Trigonal Mg2Ge3S3Se2 from first principles

This crystal was modelled from Mg2Pb3S3Se2 (R-3m; itself made from PbS by substitution) by replacing Pb by Ge.

How was it computed?
The geometry is from HSE06 (our DFT code, 420 eV cutoff) under symmetry constraints. Values from r2SCAN (our DFT code) and the machine-learned potential PET-MAD-S 1.6 follow a separate relaxation.

Computing times, on virtual CPUs of a shared AMD EPYC server
Method | k-points | One run
HSE06 (our DFT code) | 8×8×8 | 46 s on 16 CPUs
HSE06 (VASP) | 4×4×4 | not given
r2SCAN (our DFT code) | 8×8×8 | 75 s on 1 CPU
PET-MAD-S 1.6 | n/a | under 1 s on 1 CPU
One run is the wall time to compute the 10-atom cell from scratch, at fixed geometry with those k-points, plus any analysis of its bands, orbitals and charges, which differs between methods. Semilocal runs correct the energies, forces and stresses of HSE06 (VASP) for a coarse k-mesh, and a single run's time leaves them out.

The formation energy's elemental references include the S8 molecule.

What does the calculation predict?
Method | Band gap (eV) | Formation energy (eV/atom) | Volume per atom (Å³) | Bulk modulus (GPa)
HSE06 | 1.14 | −0.637 | 20.16 | n/a
r2SCAN | 0.85 | −0.672 | 20.22 | n/a
PET-MAD-S 1.6 | n/a | −0.706 | 20.37 | 68

In HSE06 the gap is nearly direct; the valence edge is mainly Ge s and S p; the conduction edge is mainly Ge p and Mg s. Local-orbital BLYP in the program SIESTA disagrees on the volume per atom, giving 22.31 Å³. SOGGA typically makes a semiconductor's gap 1.2 eV too narrow. SOGGA in the program VASP disagrees on the band gap, giving 0.50 eV.

What is known of its stability?
At 0 K, PBEsol in our DFT code finds no imaginary vibration at the zone centre, though r2SCAN finds it unstable, with imaginary vibration at the zone centre (down to 72i cm⁻¹).

Where are the atoms?
The crystal is trigonal (R-3m). Its primitive cell in extended XYZ format, in Å:
10
Lattice="-3.854 0 0 1.927 -3.3377 0 1.927 1.1126 15.675" pbc="T T T"
Mg 1.927 -1.113 12.649
Mg -1.927 -1.113 3.026
S 1.927 -1.113 7.838
S 0 -2.225 1.588
S 0 0 14.087
Se 0 -2.225 11.072
Se 0 0 4.603
Ge 0 0 9.369
Ge 0 -2.225 6.306
Ge 0 0 0